Relaxed structures: GaSb

The amount of Se in GaSb was varied, by putting it in place of one Sb atom in cells of 32, 16 and 8 atoms. In each cell the atoms and the lattice relaxed.

Se substituting for Sb in GaSb (F-43m), 6.25% Se, relaxed in PBE (VASP):
{"group": "I-43m", "cell": {"a": 12.43}, "sites": [["Ga", "8c", 0.1235, 0.1235, 0.1235], ["Ga", "24g", 0.1244, 0.3743, 0.3743], ["Sb", "6b", 0, 0, 0.5], ["Sb", "24g", 0.0016, 0.249, 0.751], ["Se", "2a", 0, 0, 0]]}

Se substituting for Sb in GaSb (F-43m), 12.5% Se, relaxed in PBE (VASP):
{"group": "F-43m", "cell": {"a": 12.418}, "sites": [["Ga", "16e", 0.124, 0.124, 0.124], ["Ga", "16e", 0.1249, 0.1249, 0.6249], ["Sb", "4b", 0, 0, 0.5], ["Sb", "24g", 0.0008, 0.25, 0.75], ["Se", "4a", 0, 0, 0]]}

Se substituting for Sb in GaSb (F-43m), 25% Se, relaxed in PBE (VASP):
{"group": "P-43m", "cell": {"a": 6.199}, "sites": [["Ga", "4e", 0.2527, 0.2527, 0.7473], ["Sb", "3d", 0, 0, 0.5], ["Se", "1b", 0.5, 0.5, 0.5]]}
